Relaxed structures: MgAu

In MgAu, a fraction x of the Au atoms was replaced by Li. Every composition used one cell of 6 atoms with 3 of these sites, and the atoms and the lattice relaxed.

MgLi (R-3m), relaxed in PBEsol (VASP):
{"group": "R-3m", "cell": {"a": 4.819, "c": 5.918}, "sites": [["Li", "3a", 0, 0, 0], ["Mg", "3b", 0, 0, 0.5]]}
